Relaxed structures: SrRuNiO6

Films of SrRuNiO6 with (11-20) faces were cut to different thicknesses. Each has the bulk's composition, and bare surfaces. The in-plane lattice was held at the bulk's, and all atoms relaxed.

The (11-20) surface of SrRuNiO6 (P312), 5.0 Å film, spin-polarized, relaxed in r2SCAN:
18
Lattice="5.3769 0 0 0 8.655 0 0 0 17.46" pbc="T T F"
O 2.354 2.162 5.629
O 2.147 5.866 6.843
Ru 2.517 1.518 7.139
O 3.687 0.073 7.273
O 1.33 0.092 7.398
Ni 2.506 7.254 7.744
O 3.872 2.467 8.101
Sr 0.215 4.771 8.228
O 1.446 2.381 8.457
O 3.931 6.709 9.003
Sr 5.162 0.444 9.232
O 1.505 6.794 9.359
Ni 2.871 2.927 9.716
O 4.047 4.419 10.062
O 1.69 4.401 10.187
Ru 2.86 5.845 10.321
O 3.23 1.538 10.617
O 3.023 6.49 11.831

The (11-20) surface of SrRuNiO6 (P312), 5.0 Å film, spin-polarized, relaxed in PBEsol:
18
Lattice="5.3106 0 0 0 8.6647 0 0 0 17.46" pbc="T T F"
O 2.325 2.161 5.622
O 2.09 5.859 6.858
Ru 2.49 1.519 7.14
O 3.649 0.071 7.264
O 1.304 0.099 7.402
Ni 2.464 7.262 7.744
O 3.843 2.462 8.093
Sr 0.225 4.79 8.231
O 1.426 2.393 8.451
O 3.885 6.725 9.009
Sr 5.085 0.457 9.229
O 1.467 6.794 9.367
Ni 2.846 2.93 9.716
O 4.006 4.431 10.058
O 1.661 4.403 10.196
Ru 2.82 5.851 10.32
O 3.221 1.526 10.602
O 2.985 6.493 11.838

The (11-20) surface of SrRuNiO6 (P312), 7.5 Å film, spin-polarized, relaxed in r2SCAN (doubtful):
27
Lattice="5.3769 0 0 0 8.655 0 0 0 19.9613" pbc="T T F"
O 3.209 2.137 5.999
O 1.156 6.204 6.65
O 1.364 0.233 7.176
Ru 2.759 1.453 7.452
Ni 2.217 7.294 7.461
Sr 5.27 4.444 7.982
O 3.557 8.51 7.966
O 3.254 5.914 8.095
O 1.502 2.385 8.428
O 3.918 2.211 8.736
O 1.415 7.101 9.283
O 1.465 4.531 9.872
Sr 0 0.463 9.981
Ni 2.688 3.053 9.981
Ru 2.688 6.022 9.981
O 3.912 4.531 10.089
O 3.962 7.101 10.679
O 1.459 2.211 11.225
O 3.875 2.385 11.533
O 2.123 5.914 11.866
Sr 0.107 4.444 11.979
O 1.82 8.51 11.996
Ru 2.618 1.453 12.509
Ni 3.16 7.294 12.5
O 4.013 0.233 12.786
O 4.221 6.204 13.311
O 2.168 2.137 13.962

The (11-20) surface of SrRuNiO6 (P312), 7.5 Å film, spin-polarized, relaxed in PBEsol:
27
Lattice="5.3106 0 0 0 8.6647 0 0 0 19.9613" pbc="T T F"
O 3.071 2.069 5.967
O 1.033 6.248 6.656
O 1.253 0.229 7.257
Ru 2.66 1.43 7.456
Ni 2.1 7.276 7.466
Sr 5.203 4.463 7.978
O 3.457 8.504 7.957
O 3.171 5.919 8.089
O 1.443 2.399 8.471
O 3.849 2.22 8.698
O 1.388 7.131 9.333
O 1.44 4.55 9.893
Sr 0 0.532 9.981
Ni 2.655 3.06 9.981
Ru 2.655 6.035 9.981
O 3.871 4.55 10.068
O 3.922 7.131 10.628
O 1.461 2.22 11.263
O 3.868 2.399 11.491
O 2.139 5.919 11.873
Sr 0.107 4.463 11.983
O 1.853 8.504 12.005
Ru 2.651 1.43 12.505
Ni 3.211 7.276 12.495
O 4.057 0.229 12.704
O 4.278 6.248 13.305
O 2.239 2.069 13.994

The (11-20) surface of SrRuNiO6 (P312), 10.0 Å film, spin-polarized, relaxed in r2SCAN:
36
Lattice="5.3769 0 0 0 8.655 0 0 0 22.4626" pbc="T T F"
O 1.807 2.245 5.877
O 1.487 5.95 6.948
Ru 2.131 1.499 7.327
O 1.091 8.572 7.31
O 3.412 0.169 7.549
Ni 2.366 7.254 7.628
Sr 5.096 4.456 7.961
O 3.368 2.695 8.182
O 3.738 6.368 8.497
O 1.155 2.029 8.84
O 1.615 4.559 9.372
O 1.588 7.082 9.463
Sr 5.038 8.648 9.459
Ni 2.47 3.016 9.768
Ru 2.767 5.912 10.22
O 3.778 4.312 10.287
O 3.359 1.525 10.53
O 3.858 7.172 11.104
O 1.519 2.844 11.358
O 2.017 5.852 11.933
Ru 2.61 1.584 12.243
O 1.599 8.639 12.176
Ni 2.907 7.343 12.694
O 3.789 2.755 13
Sr 0.339 4.32 13.004
O 3.762 0.232 13.09
O 4.222 6.356 13.622
O 1.639 2.04 13.966
O 2.009 7.023 14.281
Sr 0.281 0.129 14.502
Ni 3.011 2.927 14.834
O 1.965 4.496 14.913
Ru 3.246 5.827 15.136
O 4.286 4.244 15.153
O 3.89 1.622 15.515
O 3.57 6.573 16.585

The (11-20) surface of SrRuNiO6 (P312), 10.0 Å film, spin-polarized, relaxed in PBEsol (doubtful):
36
Lattice="5.3106 0 0 0 8.6647 0 0 0 22.4626" pbc="T T F"
O 1.78 2.169 5.827
O 1.428 5.967 6.916
Ru 2.074 1.479 7.318
O 1.036 8.577 7.344
O 3.343 0.149 7.545
Ni 2.299 7.234 7.639
Sr 5.022 4.485 7.956
O 3.292 2.692 8.142
O 3.697 6.411 8.499
O 1.058 2.059 8.781
Sr 4.946 0.008 9.447
O 1.571 4.586 9.395
O 1.575 7.074 9.487
Ni 2.395 3.026 9.757
Ru 2.755 5.926 10.239
O 3.723 4.347 10.288
O 3.272 1.531 10.482
O 3.849 7.17 11.1
O 1.461 2.837 11.362
O 2.039 5.863 11.98
O 1.587 0.015 12.175
Ru 2.556 1.594 12.224
Ni 2.915 7.359 12.705
O 3.736 2.741 12.976
Sr 0.364 4.341 13.016
O 3.74 0.254 13.067
O 4.253 6.391 13.681
O 1.614 2.079 13.963
O 2.018 7.025 14.32
Sr 0.289 0.153 14.507
Ni 3.012 2.902 14.824
O 1.967 4.482 14.917
O 4.275 4.245 15.119
Ru 3.237 5.811 15.144
O 3.883 1.634 15.546
O 3.53 6.501 16.635
